Hexagonal WHfS2Te2 from first principles

WHfS2Te2 was modelled from WMoS2Te2 (P-6m2; itself made from MoTe2 by substitution) by replacing Mo by Hf.

The geometry is from rev-vdW-DF2 (VASP, 450 eV cutoff) under symmetry constraints.

Computing times, on virtual CPUs of a shared server
Method | k-points | One run
rev-vdW-DF2 (VASP) | 14×14×3 | not given
r2SCAN (GPAW) | 14×14×3 | 4 min on 4 CPUs
One run is the wall time to compute the 6-atom cell from scratch, at fixed geometry with those k-points, plus any analysis of its bands, orbitals and charges, which differs between methods.

The formation energy's elemental references include the S8 molecule.

data_WHfS2Te2
_symmetry_space_group_name_H-M 'P-6m2'
_symmetry_Int_Tables_number 187
_cell_length_a 3.521
_cell_length_b 3.521
_cell_length_c 13.079
_cell_angle_alpha 90
_cell_angle_beta 90
_cell_angle_gamma 120
loop_
_atom_site_label
_atom_site_fract_x
_atom_site_fract_y
_atom_site_fract_z
S1 0.6667 0.3333 0.3803
Hf1 0 0 0.5
Te1 0 0 0.1401
W1 0.6667 0.3333 0

Hf has 6 S at 2.57 Å.

Property | rev-vdW-DF2
Formation energy (eV/atom) | −0.793
Volume per atom (Å³) | 23.41

It has no band gap in rev-vdW-DF2.